Relaxed structures: Ca5B3O9F

A uniaxial stress strained Ca5B3O9F along [010]. Positive strain is tensile. The atoms and the rest of the lattice relaxed, so that the only stress is the imposed one.

Ca5B3O9F (Cm), relaxed in r2SCAN:
{"group": "Cm", "cell": {"a": 8.122, "b": 16.041, "c": 3.534, "beta": 100.77}, "sites": [["B", "2a", 0.1451, 0.5, 0.3263], ["B", "4b", 0.0799, 0.196, 0.9527], ["Ca", "2a", 0.4993, 0.5, 0.002], ["Ca", "4b", 0.2642, 0.3217, 0.3663], ["Ca", "4b", 0.3873, 0.1176, 0.7089], ["F", "2a", 0.2041, 0, 0.6092], ["O", "2a", 0.3171, 0.5, 0.4151], ["O", "4b", 0.058, 0.4258, 0.281], ["O", "4b", 0.0672, 0.2718, 0.7654], ["O", "4b", 0.2353, 0.1728, 0.1546], ["O", "4b", 0.4423, 0.3547, 0.9419]]}

Ca5B3O9F (Cm), -1.5% uniaxial strain along [010], relaxed in r2SCAN:
{"group": "Cm", "cell": {"a": 8.159, "b": 15.801, "c": 3.548, "beta": 100.86}, "sites": [["B", "2a", 0.1447, 0.5, 0.3262], ["B", "4b", 0.0802, 0.1957, 0.952], ["Ca", "2a", 0.0002, 0, 0.0056], ["Ca", "4b", 0.265, 0.3223, 0.3671], ["Ca", "4b", 0.3874, 0.1177, 0.7089], ["F", "2a", 0.2026, 0, 0.6113], ["O", "2a", 0.3161, 0.5, 0.4152], ["O", "4b", 0.0574, 0.425, 0.2805], ["O", "4b", 0.0691, 0.2719, 0.761], ["O", "4b", 0.2345, 0.1716, 0.154], ["O", "4b", 0.4418, 0.3545, 0.9442]]}

Ca5B3O9F (Cm), -1.5% uniaxial strain along [010], relaxed in PBEsol:
{"group": "Cm", "cell": {"a": 8.132, "b": 15.756, "c": 3.53, "beta": 100.72}, "sites": [["B", "2a", 0.1443, 0.5, 0.3261], ["B", "4b", 0.0804, 0.1961, 0.9524], ["Ca", "2a", 0.4996, 0.5, 0.0043], ["Ca", "4b", 0.2646, 0.3226, 0.3659], ["Ca", "4b", 0.3871, 0.1178, 0.7097], ["F", "2a", 0.2023, 0, 0.6111], ["O", "2a", 0.3168, 0.5, 0.4154], ["O", "4b", 0.0567, 0.4245, 0.2803], ["O", "4b", 0.0698, 0.2729, 0.7613], ["O", "4b", 0.2356, 0.1721, 0.1566], ["O", "4b", 0.4413, 0.3547, 0.9423]]}

Ca5B3O9F (Cm), -0.75% uniaxial strain along [010], relaxed in r2SCAN:
{"group": "Cm", "cell": {"a": 8.141, "b": 15.921, "c": 3.54, "beta": 100.81}, "sites": [["B", "2a", 0.1449, 0.5, 0.3263], ["B", "4b", 0.08, 0.1958, 0.9523], ["Ca", "2a", 0.4997, 0.5, 0.0036], ["Ca", "4b", 0.2646, 0.322, 0.3667], ["Ca", "4b", 0.3873, 0.1176, 0.7089], ["F", "2a", 0.2033, 0, 0.6102], ["O", "2a", 0.3166, 0.5, 0.4152], ["O", "4b", 0.0577, 0.4254, 0.2808], ["O", "4b", 0.0681, 0.2719, 0.7632], ["O", "4b", 0.2349, 0.1723, 0.1543], ["O", "4b", 0.4421, 0.3547, 0.9431]]}

Ca5B3O9F (Cm), -0.75% uniaxial strain along [010], relaxed in PBEsol:
{"group": "Cm", "cell": {"a": 8.113, "b": 15.876, "c": 3.523, "beta": 100.67}, "sites": [["B", "2a", 0.1446, 0.5, 0.3262], ["B", "4b", 0.0803, 0.1962, 0.9527], ["Ca", "2a", 0.4991, 0.5, 0.0024], ["Ca", "4b", 0.2642, 0.3223, 0.3655], ["Ca", "4b", 0.3871, 0.1178, 0.7097], ["F", "2a", 0.2031, 0, 0.6101], ["O", "2a", 0.3173, 0.5, 0.4154], ["O", "4b", 0.0571, 0.4249, 0.2806], ["O", "4b", 0.0688, 0.2728, 0.7635], ["O", "4b", 0.236, 0.1727, 0.1568], ["O", "4b", 0.4416, 0.3548, 0.9413]]}

Ca5B3O9F (Cm), +0.75% uniaxial strain along [010], relaxed in r2SCAN:
{"group": "Cm", "cell": {"a": 8.103, "b": 16.161, "c": 3.528, "beta": 100.73}, "sites": [["B", "2a", 0.1452, 0.5, 0.3263], ["B", "4b", 0.0798, 0.1961, 0.953], ["Ca", "2a", 0.4989, 0.5, 0.0005], ["Ca", "4b", 0.2638, 0.3214, 0.3659], ["Ca", "4b", 0.3872, 0.1177, 0.7088], ["F", "2a", 0.2048, 0, 0.6084], ["O", "2a", 0.3175, 0.5, 0.4151], ["O", "4b", 0.0582, 0.4261, 0.281], ["O", "4b", 0.0664, 0.2717, 0.7675], ["O", "4b", 0.2357, 0.1734, 0.1549], ["O", "4b", 0.4426, 0.3548, 0.9408]]}

Ca5B3O9F (Cm), +0.75% uniaxial strain along [010], relaxed in PBEsol:
{"group": "Cm", "cell": {"a": 8.076, "b": 16.115, "c": 3.51, "beta": 100.59}, "sites": [["B", "2a", 0.1449, 0.5, 0.3263], ["B", "4b", 0.08, 0.1965, 0.9533], ["Ca", "2a", 0.4983, 0.5, 0.9991], ["Ca", "4b", 0.2634, 0.3217, 0.3647], ["Ca", "4b", 0.387, 0.1178, 0.7096], ["F", "2a", 0.2045, 0, 0.6083], ["O", "2a", 0.3183, 0.5, 0.4154], ["O", "4b", 0.0576, 0.4257, 0.2809], ["O", "4b", 0.0671, 0.2727, 0.7677], ["O", "4b", 0.2368, 0.1738, 0.1573], ["O", "4b", 0.4421, 0.3549, 0.9391]]}

Ca5B3O9F (Cm), +1.5% uniaxial strain along [010], relaxed in r2SCAN:
{"group": "Cm", "cell": {"a": 8.084, "b": 16.282, "c": 3.522, "beta": 100.69}, "sites": [["B", "2a", 0.1453, 0.5, 0.3263], ["B", "4b", 0.0797, 0.1963, 0.9532], ["Ca", "2a", 0.4986, 0.5, 0.999], ["Ca", "4b", 0.2634, 0.3211, 0.3655], ["Ca", "4b", 0.3872, 0.1177, 0.7088], ["F", "2a", 0.2055, 0, 0.6076], ["O", "2a", 0.318, 0.5, 0.4151], ["O", "4b", 0.0585, 0.4265, 0.2811], ["O", "4b", 0.0656, 0.2716, 0.7695], ["O", "4b", 0.2361, 0.1739, 0.1552], ["O", "4b", 0.4428, 0.3548, 0.9397]]}

Ca5B3O9F (Cm), +1.5% uniaxial strain along [010], relaxed in PBEsol:
{"group": "Cm", "cell": {"a": 8.057, "b": 16.235, "c": 3.504, "beta": 100.55}, "sites": [["B", "2a", 0.145, 0.5, 0.3262], ["B", "4b", 0.0799, 0.1966, 0.9535], ["Ca", "2a", 0.4981, 0.5, 0.9978], ["Ca", "4b", 0.263, 0.3214, 0.3642], ["Ca", "4b", 0.3869, 0.1179, 0.7095], ["F", "2a", 0.2051, 0, 0.6075], ["O", "2a", 0.3187, 0.5, 0.4154], ["O", "4b", 0.0578, 0.4261, 0.2809], ["O", "4b", 0.0663, 0.2726, 0.7697], ["O", "4b", 0.2372, 0.1743, 0.1576], ["O", "4b", 0.4423, 0.3549, 0.938]]}

Ca5B3O9F (Cm), +1.5% uniaxial strain along [010], other dimensions held, relaxed in r2SCAN:
{"group": "Cm", "cell": {"a": 8.122, "b": 16.282, "c": 3.534, "beta": 100.77}, "sites": [["B", "2a", 0.1449, 0.5, 0.326], ["B", "4b", 0.0801, 0.1964, 0.9536], ["Ca", "2a", 0.4979, 0.5, 0.9978], ["Ca", "4b", 0.2635, 0.3215, 0.3648], ["Ca", "4b", 0.3871, 0.1178, 0.7089], ["F", "2a", 0.2046, 0, 0.608], ["O", "2a", 0.3171, 0.5, 0.4128], ["O", "4b", 0.0583, 0.4265, 0.2818], ["O", "4b", 0.0665, 0.2719, 0.7711], ["O", "4b", 0.2359, 0.1738, 0.155], ["O", "4b", 0.4432, 0.3544, 0.9395]]}

Ca5B3O9F (Cm), +1.5% uniaxial strain along [010], other dimensions held, relaxed in PBEsol:
{"group": "Cm", "cell": {"a": 8.094, "b": 16.235, "c": 3.516, "beta": 100.63}, "sites": [["B", "2a", 0.1446, 0.5, 0.3259], ["B", "4b", 0.0803, 0.1968, 0.9539], ["Ca", "2a", 0.4973, 0.5, 0.9964], ["Ca", "4b", 0.2631, 0.3217, 0.3637], ["Ca", "4b", 0.3869, 0.118, 0.7095], ["F", "2a", 0.2043, 0, 0.6081], ["O", "2a", 0.3178, 0.5, 0.4132], ["O", "4b", 0.0577, 0.426, 0.2816], ["O", "4b", 0.0672, 0.2729, 0.7714], ["O", "4b", 0.237, 0.1742, 0.1573], ["O", "4b", 0.4427, 0.3546, 0.9378]]}
